Ge4S2SeTe (P4/mmm)

This crystal was derived from Pb4S2SeTe (P4/mmm; itself made from Pb2STe by substitution) by replacing Pb by Ge.

r2SCAN: meta-GGA DFT (VASP), gave the structure
PBEsol: plane-wave DFT (VASP), relaxed for itself
PET-OMat-S: machine-learned potential, relaxed for itself

Computing times, on virtual CPUs of a shared Intel Xeon server
Method | k-points | One run
r2SCAN (VASP) | 7×7×3 | 3 min on 1 CPU
PBEsol (VASP) | 7×7×3 | 82 s on 1 CPU
HSE06 (VASP) | 8×8×4 | 28 min on 16 CPUs
PET-OMat-S | n/a | under 1 s on 1 CPU
One run is the wall time to compute the 8-atom cell from scratch, at fixed geometry with those k-points, plus any analysis of its bands, orbitals and charges, which differs between methods. HSE06 (VASP) takes its exact exchange from every second k-point along each axis.

A machine-learned potential finds that this structure, once disturbed, distorts and gains at least 73 meV per atom. The formation energy's elemental references include the S8 molecule. Optical values are for the mean permittivity over polarisations, from direct transitions, broadened by 0.1 eV or more, and lack excitons, local fields and phonons. They have a k-mesh of their own (10×10×4), which can leave them a few per cent off. Free electrons have Gaussian fillings of 0.2 eV here, and an assumed damping of 0.1 eV. In tests on known metals, the reflectance of orange or red light was typically 5 points off, but up to 30 in coloured ones such as copper and gold. In tests on known crystals, the index and extinction at 193 nm were typically 0.1 off, and at times 0.6.

data_Ge4S2SeTe
_symmetry_space_group_name_H-M 'P4/mmm'
_symmetry_Int_Tables_number 123
_cell_length_a 3.979
_cell_length_b 3.979
_cell_length_c 11.211
_cell_angle_alpha 90
_cell_angle_beta 90
_cell_angle_gamma 90
loop_
_atom_site_label
_atom_site_fract_x
_atom_site_fract_y
_atom_site_fract_z
S1 0 0 0.2468
Se1 0.5 0.5 0
Te1 0.5 0.5 0.5
Ge1 0 0 0
Ge2 0.5 0.5 0.2423
Ge3 0 0 0.5

Formation energy (eV/atom): r2SCAN gives −0.042, PBEsol gives −0.150, PET-OMat-S gives −0.110
Volume per atom (Å³): r2SCAN gives 22.19, PBEsol gives 21.52, PET-OMat-S gives 22.77
Reflectance at 589 nm (%): r2SCAN gives 64.8, PBEsol gives 68.4
Refractive index at 589 nm: r2SCAN gives 4.85, PBEsol gives 4.65
Extinction coefficient at 193 nm: r2SCAN gives 1.47, PBEsol gives 1.63

It has no band gap in r2SCAN.

At 0 K, PET-OMat-S finds it unstable, with imaginary vibration at the zone centre (down to 151i cm⁻¹).